Relaxed structures: RuTe2

Films of RuTe2 with (001) faces were cut to different thicknesses. Each has the bulk's composition, and bare surfaces. The in-plane lattice was held at the bulk's, and all atoms relaxed.

The (001) surface of RuTe2 (Pa-3), 6.5 Å film, relaxed in PBE (VASP):
12
Lattice="6.4607 0 0 0 6.4607 0 0 0 17.8784" pbc="T T F"
Te 5.566 2.327 6.541
Te 4.125 5.557 6.541
Ru 6.394 0.047 7.508
Ru 3.297 3.278 7.508
Te 2.383 0.856 8.055
Te 0.848 4.086 8.055
Te 5.613 0.856 9.824
Te 4.078 4.086 9.824
Ru 3.164 0.047 10.37
Ru 0.066 3.278 10.37
Te 2.335 2.327 11.337
Te 0.895 5.557 11.337

The (001) surface of RuTe2 (Pa-3), 9.7 Å film, relaxed in PBE (VASP):
18
Lattice="6.4607 0 0 0 6.4607 0 0 0 21.1087" pbc="T T F"
Te 5.578 2.31 6.535
Te 4.113 5.541 6.535
Ru 6.407 0.027 7.475
Ru 3.284 3.257 7.475
Te 2.406 0.821 8.091
Te 0.824 4.052 8.091
Te 5.625 0.84 9.747
Te 4.066 4.071 9.747
Ru 3.23 0 10.554
Ru 0 3.23 10.554
Te 2.394 2.39 11.361
Te 0.836 5.62 11.361
Te 5.637 2.409 13.018
Te 4.054 5.639 13.018
Ru 3.177 3.204 13.633
Ru 0.054 6.434 13.633
Te 2.348 0.92 14.574
Te 0.883 4.151 14.574

The (001) surface of RuTe2 (Pa-3), 12.9 Å film, relaxed in PBE (VASP):
24
Lattice="6.4607 0 0 0 6.4607 0 0 0 24.3391" pbc="T T F"
Te 5.583 2.325 6.532
Te 4.108 5.556 6.532
Ru 6.406 0.038 7.469
Ru 3.285 3.269 7.469
Te 2.402 0.834 8.092
Te 0.828 4.065 8.092
Te 5.627 0.845 9.743
Te 4.064 4.076 9.743
Ru 3.229 0.004 10.54
Ru 0.002 3.235 10.54
Te 2.407 2.413 11.382
Te 0.823 5.644 11.382
Te 5.638 2.413 12.957
Te 4.053 5.644 12.957
Ru 6.459 0.004 13.799
Ru 3.232 3.235 13.799
Te 2.397 0.845 14.597
Te 0.833 4.076 14.597
Te 5.632 0.834 16.247
Te 4.059 4.065 16.247
Ru 3.175 0.038 16.87
Ru 0.055 3.269 16.87
Te 2.352 2.325 17.807
Te 0.878 5.556 17.807
